Relaxed structures: Zr6AlCrO2

Hydrostatic pressure was applied to Zr6AlCrO2. The atoms and the lattice relaxed at each pressure.

Zr6AlCrO2 (Amm2), at 2 GPa, relaxed in r2SCAN:
{"group": "Amm2", "cell": {"a": 8.795, "b": 3.337, "c": 11.345}, "sites": [["Al", "2b", 0.5, 0, 0.2565], ["Cr", "2a", 0, 0, 0.7383], ["O", "4c", 0.249, 0, 0.0009], ["Zr", "2a", 0, 0, 0.0543], ["Zr", "2b", 0.5, 0, 0.9549], ["Zr", "4c", 0.1918, 0, 0.3612], ["Zr", "4c", 0.2897, 0, 0.6359]]}

Zr6AlCrO2 (Amm2), at 2 GPa, relaxed in PBEsol:
{"group": "Amm2", "cell": {"a": 8.744, "b": 3.31, "c": 11.182}, "sites": [["Al", "2a", 0, 0, 0.2556], ["Cr", "2b", 0.5, 0, 0.7398], ["O", "4c", 0.2521, 0, 0.0006], ["Zr", "2a", 0, 0, 0.9563], ["Zr", "2b", 0.5, 0, 0.0538], ["Zr", "4c", 0.2111, 0, 0.6348], ["Zr", "4c", 0.3065, 0, 0.3619]]}

Zr6AlCrO2 (Amm2), at 2 GPa, relaxed in HSE06:
{"group": "Amm2", "cell": {"a": 8.771, "b": 3.322, "c": 11.337}, "sites": [["Al", "2a", 0, 0, 0.2566], ["Cr", "2b", 0.5, 0, 0.7369], ["O", "4c", 0.2507, 0, 0.0008], ["Zr", "2a", 0, 0, 0.9551], ["Zr", "2b", 0.5, 0, 0.0551], ["Zr", "4c", 0.2115, 0, 0.6364], ["Zr", "4c", 0.3097, 0, 0.3609]]}

Zr6AlCrO2 (Amm2), at 4 GPa, relaxed in r2SCAN:
{"group": "Amm2", "cell": {"a": 8.762, "b": 3.323, "c": 11.292}, "sites": [["Al", "2a", 0, 0, 0.2565], ["Cr", "2b", 0.5, 0, 0.7384], ["O", "4c", 0.251, 0, 0.0008], ["Zr", "2a", 0, 0, 0.9548], ["Zr", "2b", 0.5, 0, 0.0543], ["Zr", "4c", 0.2099, 0, 0.636], ["Zr", "4c", 0.308, 0, 0.3612]]}

Zr6AlCrO2 (Amm2), at 4 GPa, relaxed in PBEsol:
{"group": "Amm2", "cell": {"a": 8.711, "b": 3.296, "c": 11.13}, "sites": [["Al", "2b", 0.5, 0, 0.2556], ["Cr", "2a", 0, 0, 0.74], ["O", "4c", 0.2478, 0, 0.0005], ["Zr", "2a", 0, 0, 0.0538], ["Zr", "2b", 0.5, 0, 0.9562], ["Zr", "4c", 0.1936, 0, 0.3617], ["Zr", "4c", 0.2893, 0, 0.635]]}

Zr6AlCrO2 (Amm2), at 4 GPa, relaxed in HSE06:
{"group": "Amm2", "cell": {"a": 8.739, "b": 3.309, "c": 11.283}, "sites": [["Al", "2a", 0, 0, 0.2566], ["Cr", "2b", 0.5, 0, 0.737], ["O", "4c", 0.2507, 0, 0.0007], ["Zr", "2a", 0, 0, 0.955], ["Zr", "2b", 0.5, 0, 0.055], ["Zr", "4c", 0.2112, 0, 0.6365], ["Zr", "4c", 0.3095, 0, 0.361]]}

Zr6AlCrO2 (Amm2), at 8 GPa, relaxed in r2SCAN:
{"group": "Amm2", "cell": {"a": 8.701, "b": 3.296, "c": 11.193}, "sites": [["Al", "2b", 0.5, 0, 0.2565], ["Cr", "2a", 0, 0, 0.7388], ["O", "4c", 0.2488, 0, 0.0007], ["Zr", "2a", 0, 0, 0.0541], ["Zr", "2b", 0.5, 0, 0.9546], ["Zr", "4c", 0.1923, 0, 0.361], ["Zr", "4c", 0.2908, 0, 0.6363]]}

Zr6AlCrO2 (Amm2), at 8 GPa, relaxed in PBEsol:
{"group": "Amm2", "cell": {"a": 8.65, "b": 3.271, "c": 11.034}, "sites": [["Al", "2b", 0.5, 0, 0.2556], ["Cr", "2a", 0, 0, 0.7403], ["O", "4c", 0.2477, 0, 0.0004], ["Zr", "2a", 0, 0, 0.0538], ["Zr", "2b", 0.5, 0, 0.956], ["Zr", "4c", 0.1938, 0, 0.3614], ["Zr", "4c", 0.2901, 0, 0.6353]]}

Zr6AlCrO2 (Amm2), at 8 GPa, relaxed in HSE06:
{"group": "Amm2", "cell": {"a": 8.679, "b": 3.284, "c": 11.185}, "sites": [["Al", "2b", 0.5, 0, 0.2565], ["Cr", "2a", 0, 0, 0.7373], ["O", "4c", 0.2492, 0, 0.0006], ["Zr", "2a", 0, 0, 0.0547], ["Zr", "2b", 0.5, 0, 0.9548], ["Zr", "4c", 0.1909, 0, 0.361], ["Zr", "4c", 0.2895, 0, 0.6368]]}
